Relaxed structures: MnFe2Pt4Ni5

A uniaxial stress strained MnFe2Pt4Ni5 along [100]. Positive strain is tensile. Indices refer to the conventional cell of the ordered crystal (Pmmm). On the tetragonal axes of the simpler crystal in which Ni and Pt aren't told apart, [100] is of the type <100>. The atoms and the rest of the lattice relaxed, so that the only stress is the imposed one.

MnFe2Pt4Ni5 (Pmmm), spin-polarized, relaxed in PBEsol (VASP):
{"group": "Pmmm", "cell": {"a": 3.64, "b": 3.703, "c": 11.066}, "sites": [["Fe", "2q", 0, 0, 0.3233], ["Mn", "1a", 0, 0, 0], ["Ni", "1g", 0, 0.5, 0.5], ["Ni", "2r", 0, 0.5, 0.1652], ["Ni", "2s", 0.5, 0, 0.1654], ["Pt", "1d", 0.5, 0, 0.5], ["Pt", "1f", 0.5, 0.5, 0], ["Pt", "2t", 0.5, 0.5, 0.3256]]}

MnFe2Pt4Ni5 (Pmmm), -2% uniaxial strain along [100], spin-polarized, relaxed in PBEsol (VASP):
{"group": "Pmmm", "cell": {"a": 3.567, "b": 3.732, "c": 11.15}, "sites": [["Fe", "2q", 0, 0, 0.323], ["Mn", "1a", 0, 0, 0], ["Ni", "1g", 0, 0.5, 0.5], ["Ni", "2r", 0, 0.5, 0.1652], ["Ni", "2s", 0.5, 0, 0.1656], ["Pt", "1d", 0.5, 0, 0.5], ["Pt", "1f", 0.5, 0.5, 0], ["Pt", "2t", 0.5, 0.5, 0.3263]]}

MnFe2Pt4Ni5 (Pmmm), -1% uniaxial strain along [100], spin-polarized, relaxed in PBEsol (VASP):
{"group": "Pmmm", "cell": {"a": 3.604, "b": 3.717, "c": 11.107}, "sites": [["Fe", "2q", 0, 0, 0.3231], ["Mn", "1a", 0, 0, 0], ["Ni", "1g", 0, 0.5, 0.5], ["Ni", "2r", 0, 0.5, 0.1652], ["Ni", "2s", 0.5, 0, 0.1655], ["Pt", "1d", 0.5, 0, 0.5], ["Pt", "1f", 0.5, 0.5, 0], ["Pt", "2t", 0.5, 0.5, 0.326]]}

MnFe2Pt4Ni5 (Pmmm), +1% uniaxial strain along [100], spin-polarized, relaxed in PBEsol (VASP):
{"group": "Pmmm", "cell": {"a": 3.677, "b": 3.691, "c": 11.026}, "sites": [["Fe", "2q", 0, 0, 0.3235], ["Mn", "1a", 0, 0, 0], ["Ni", "1g", 0, 0.5, 0.5], ["Ni", "2r", 0, 0.5, 0.1652], ["Ni", "2s", 0.5, 0, 0.1653], ["Pt", "1d", 0.5, 0, 0.5], ["Pt", "1f", 0.5, 0.5, 0], ["Pt", "2t", 0.5, 0.5, 0.3253]]}

MnFe2Pt4Ni5 (Pmmm), +2% uniaxial strain along [100], spin-polarized, relaxed in PBEsol (VASP):
{"group": "Pmmm", "cell": {"a": 3.679, "b": 3.713, "c": 10.985}, "sites": [["Fe", "2q", 0, 0, 0.3237], ["Mn", "1a", 0, 0, 0], ["Ni", "1d", 0.5, 0, 0.5], ["Ni", "2r", 0, 0.5, 0.1651], ["Ni", "2s", 0.5, 0, 0.1653], ["Pt", "1f", 0.5, 0.5, 0], ["Pt", "1g", 0, 0.5, 0.5], ["Pt", "2t", 0.5, 0.5, 0.3249]]}

MnFe2Pt4Ni5 (Pmmm), +2% uniaxial strain along [100], other dimensions held, spin-polarized, relaxed in PBEsol (VASP):
{"group": "Pmmm", "cell": {"a": 3.703, "b": 3.713, "c": 11.066}, "sites": [["Fe", "2q", 0, 0, 0.3237], ["Mn", "1a", 0, 0, 0], ["Ni", "1d", 0.5, 0, 0.5], ["Ni", "2r", 0, 0.5, 0.1655], ["Ni", "2s", 0.5, 0, 0.1655], ["Pt", "1f", 0.5, 0.5, 0], ["Pt", "1g", 0, 0.5, 0.5], ["Pt", "2t", 0.5, 0.5, 0.3253]]}
